Relaxed structures: AgBC4N4

In AgBC4N4, one N atom in 16 was replaced by Al, Zn or Ga. All runs used one cell of 40 atoms, in which the atoms and the lattice relaxed.

AgBC4N4 (P-43m), relaxed in HISS:
{"group": "P-43m", "cell": {"a": 5.775}, "sites": [["Ag", "1a", 0, 0, 0], ["B", "1b", 0.5, 0.5, 0.5], ["C", "4e", 0.3421, 0.3421, 0.6579], ["N", "4e", 0.2284, 0.2284, 0.7716]]}

Al substituting for N in AgBC4N4 (P-43m), 1 in 16, spin-polarized, relaxed in r2SCAN:
{"group": "R3m", "cell": {"a": 15.969, "c": 10.522}, "sites": [["Ag", "3a", 0, 0, 0.9857], ["Ag", "9b", 0.1753, 0.3505, 0.3274], ["Al", "3a", 0, 0, 0.7633], ["B", "3a", 0, 0, 0.4336], ["B", "9b", 0.1695, 0.339, 0.8559], ["C", "3a", 0, 0, 0.5838], ["C", "9b", 0.0543, 0.1086, 0.3861], ["C", "9b", 0.173, 0.3459, 0.0062], ["C", "9b", 0.2214, 0.1107, 0.1331], ["C", "18c", 0.0511, 0.446, 0.4715], ["N", "9b", 0.0948, 0.1896, 0.3604], ["N", "9b", 0.1437, 0.0718, 0.0943], ["N", "9b", 0.1774, 0.3548, 0.115], ["N", "18c", 0.0944, 0.413, 0.4282]]}

Al substituting for N in AgBC4N4 (P-43m), 1 in 16, spin-polarized, relaxed in PBEsol:
{"group": "R3m", "cell": {"a": 15.944, "c": 10.352}, "sites": [["Ag", "3a", 0, 0, 0.0056], ["Ag", "9b", 0.1731, 0.3462, 0.3269], ["Al", "3a", 0, 0, 0.7779], ["B", "3a", 0, 0, 0.4424], ["B", "9b", 0.1669, 0.3339, 0.8511], ["C", "3a", 0, 0, 0.5948], ["C", "9b", 0.0544, 0.1089, 0.3959], ["C", "9b", 0.1687, 0.3375, 0.0039], ["C", "9b", 0.2209, 0.4418, 0.8], ["C", "18c", 0.0547, 0.4478, 0.4635], ["N", "9b", 0.0954, 0.1908, 0.3716], ["N", "9b", 0.1451, 0.0725, 0.0991], ["N", "9b", 0.1724, 0.3449, 0.1153], ["N", "18c", 0.0968, 0.4134, 0.4178]]}

Al substituting for N in AgBC4N4 (P-43m), 1 in 16, spin-polarized, relaxed in HSE06:
{"group": "R3m", "cell": {"a": 16.209, "c": 10.558}, "sites": [["Ag", "3a", 0, 0, 0.0037], ["Ag", "9b", 0.1716, 0.3432, 0.3247], ["Al", "3a", 0, 0, 0.7774], ["B", "3a", 0, 0, 0.4492], ["B", "9b", 0.1669, 0.3338, 0.8494], ["C", "3a", 0, 0, 0.5987], ["C", "9b", 0.0535, 0.107, 0.4014], ["C", "9b", 0.1678, 0.3356, 0.9995], ["C", "9b", 0.2202, 0.4405, 0.8004], ["C", "18c", 0.0538, 0.4483, 0.4627], ["N", "9b", 0.0931, 0.1862, 0.3748], ["N", "9b", 0.1483, 0.0742, 0.101], ["N", "9b", 0.1704, 0.3407, 0.1079], ["N", "18c", 0.0949, 0.4145, 0.4195]]}

Al substituting for N in AgBC4N4 (P-43m), 1 in 16, spin-polarized, relaxed in HISS:
{"group": "R3m", "cell": {"a": 16.151, "c": 10.547}, "sites": [["Ag", "3a", 0, 0, 0.0031], ["Ag", "9b", 0.1718, 0.3436, 0.3246], ["Al", "3a", 0, 0, 0.776], ["B", "3a", 0, 0, 0.4488], ["B", "9b", 0.1671, 0.3342, 0.8499], ["C", "3a", 0, 0, 0.598], ["C", "9b", 0.0535, 0.107, 0.4004], ["C", "9b", 0.1681, 0.3363, 0.9998], ["C", "9b", 0.2204, 0.4408, 0.8005], ["C", "18c", 0.0536, 0.4482, 0.4635], ["N", "9b", 0.0929, 0.1857, 0.3732], ["N", "9b", 0.1486, 0.0743, 0.1006], ["N", "9b", 0.1706, 0.3412, 0.1074], ["N", "18c", 0.0947, 0.4148, 0.4206]]}

Zn substituting for N in AgBC4N4 (P-43m), 1 in 16, spin-polarized, relaxed in r2SCAN:
40
Lattice="-5.4774 5.9365 5.9374 -5.5169 -5.7297 5.6911 5.6054 5.9754 6.0253" pbc="T T T"
Zn 0.96 1.598 1.686
C 1.653 2.805 2.957
C -1.945 1.813 3.647
B 2.952 3.492 3.569
N -1.268 1.072 4.212
C 2.337 4.543 4.582
Ag -5.382 -0.038 5.719
N 1.28 1.543 6.879
N -6.501 4.513 7.123
N -1.343 4.512 7.114
N -1.127 -0.987 7.294
N -4.206 1.101 7.269
C 1.891 2.192 7.608
C -1.938 3.806 7.801
C -3.611 1.838 7.923
C -1.71 -1.5 8.147
B 2.775 3.047 8.608
B -2.742 2.852 8.778
B 2.763 8.823 8.874
C -9.029 -1.862 9.547
C -7.488 2.041 9.471
C 1.889 3.994 9.521
C -1.695 2.051 9.658
C -3.645 3.758 9.716
N -6.877 1.37 10.178
N 1.297 4.682 10.23
N -9.546 -1.129 10.266
N -0.92 1.474 10.282
C -1.62 8.371 10.265
N -4.255 4.462 10.392
N -1.005 7.549 10.789
N -3.761 -0.465 10.962
Ag -10.779 0.19 11.594
Ag -5.377 5.953 11.647
Ag -5.709 0.364 11.759
N -1.138 4.439 12.813
N -4.741 1.788 13.222
C -1.831 3.88 13.545
C -1.665 9.863 13.732
C -3.898 2.333 13.784

Zn substituting for N in AgBC4N4 (P-43m), 1 in 16, spin-polarized, relaxed in PBEsol:
40
Lattice="-5.5976 5.8735 5.8711 -5.6081 -5.6968 5.683 5.6365 5.8848 5.9005" pbc="T T T"
Zn 0.915 1.358 1.426
C 1.591 2.597 2.678
B 2.92 3.245 3.271
C -1.865 1.951 3.776
N -1.198 1.25 4.413
Ag -5.501 0.024 5.704
N -4.314 1.316 7.03
N -1.273 4.603 7.112
C -3.712 2.023 7.722
C -1.936 3.903 7.754
C -1.818 -1.689 7.88
B -2.838 2.962 8.65
C -9.246 -1.861 9.514
C -1.902 2.051 9.544
C -7.576 2.035 9.574
C -3.738 3.868 9.585
C 1.865 3.885 9.576
C -1.777 8.079 9.918
C -3.375 -1.434 9.952
N -1.222 1.363 10.18
N -6.906 1.398 10.272
N -4.357 4.562 10.277
N 1.258 4.586 10.271
N -1.142 7.278 10.467
N -4.024 -0.746 10.625
Ag -5.512 5.885 11.586
Ag -0.068 11.55 11.573
Ag -5.648 0.294 11.66
N -1.15 4.613 12.85
N -6.796 4.728 12.935
N -4.337 7.205 12.895
N -1.229 10.342 12.935
N -4.485 1.617 12.977
C -1.824 3.974 13.542
C -3.734 2.234 13.606
C -3.728 7.892 13.602
C -1.909 9.706 13.622
B -2.74 3.093 14.481
B -2.845 8.816 14.537
N -4.293 4.684 16.075

Ga substituting for N in AgBC4N4 (P-43m), 1 in 16, spin-polarized, relaxed in r2SCAN:
{"group": "R3m", "cell": {"a": 15.99, "c": 10.502}, "sites": [["Ag", "3a", 0, 0, 0.9901], ["Ag", "9b", 0.1751, 0.3503, 0.3283], ["B", "3a", 0, 0, 0.4322], ["B", "9b", 0.1692, 0.3385, 0.856], ["C", "3a", 0, 0, 0.5829], ["C", "9b", 0.0542, 0.1085, 0.3847], ["C", "9b", 0.1732, 0.3463, 0.0065], ["C", "9b", 0.2221, 0.4441, 0.7984], ["C", "18c", 0.0518, 0.4464, 0.4723], ["Ga", "3a", 0, 0, 0.7637], ["N", "9b", 0.0947, 0.1893, 0.3589], ["N", "9b", 0.1453, 0.0727, 0.0914], ["N", "9b", 0.1778, 0.3557, 0.1154], ["N", "18c", 0.095, 0.4132, 0.4297]]}

Ga substituting for N in AgBC4N4 (P-43m), 1 in 16, spin-polarized, relaxed in PBEsol:
{"group": "R3m", "cell": {"a": 15.976, "c": 10.324}, "sites": [["Ag", "3a", 0, 0, 0.0113], ["Ag", "9b", 0.1728, 0.3456, 0.3276], ["B", "3a", 0, 0, 0.4426], ["B", "9b", 0.1667, 0.3334, 0.8504], ["C", "3a", 0, 0, 0.5957], ["C", "9b", 0.0543, 0.1087, 0.3961], ["C", "9b", 0.1686, 0.3372, 0.0036], ["C", "9b", 0.2205, 0.441, 0.7989], ["C", "18c", 0.055, 0.448, 0.4631], ["Ga", "3a", 0, 0, 0.7799], ["N", "9b", 0.0952, 0.1905, 0.3719], ["N", "9b", 0.1461, 0.0731, 0.0976], ["N", "9b", 0.1723, 0.3445, 0.1154], ["N", "18c", 0.0968, 0.4132, 0.4179]]}

Ga substituting for N in AgBC4N4 (P-43m), 1 in 16, spin-polarized, relaxed in HSE06:
{"group": "R3m", "cell": {"a": 16.235, "c": 10.541}, "sites": [["Ag", "3a", 0, 0, 0.0098], ["Ag", "9b", 0.1715, 0.3429, 0.3253], ["B", "3a", 0, 0, 0.4485], ["B", "9b", 0.0003, 0.5001, 0.5157], ["C", "3a", 0, 0, 0.5985], ["C", "9b", 0.0534, 0.1068, 0.4007], ["C", "9b", 0.1676, 0.3353, 0.9995], ["C", "9b", 0.2197, 0.4394, 0.7995], ["C", "18c", 0.0544, 0.4487, 0.4627], ["Ga", "3a", 0, 0, 0.7792], ["N", "9b", 0.093, 0.186, 0.3743], ["N", "9b", 0.1496, 0.0748, 0.0997], ["N", "9b", 0.1703, 0.3405, 0.108], ["N", "18c", 0.0953, 0.4146, 0.4199]]}

Ga substituting for N in AgBC4N4 (P-43m), 1 in 16, spin-polarized, relaxed in HISS:
{"group": "R3m", "cell": {"a": 16.182, "c": 10.528}, "sites": [["Ag", "3a", 0, 0, 0.0087], ["Ag", "9b", 0.1716, 0.3433, 0.3254], ["B", "3a", 0, 0, 0.4483], ["B", "9b", 0.1668, 0.3335, 0.8496], ["C", "3a", 0, 0, 0.598], ["C", "9b", 0.0534, 0.1068, 0.3999], ["C", "9b", 0.168, 0.336, 0.9997], ["C", "9b", 0.2199, 0.4397, 0.7995], ["C", "18c", 0.0542, 0.4486, 0.4635], ["Ga", "3a", 0, 0, 0.7777], ["N", "9b", 0.0927, 0.1854, 0.3728], ["N", "9b", 0.1499, 0.075, 0.0989], ["N", "9b", 0.1706, 0.3411, 0.1075], ["N", "18c", 0.095, 0.4148, 0.4211]]}
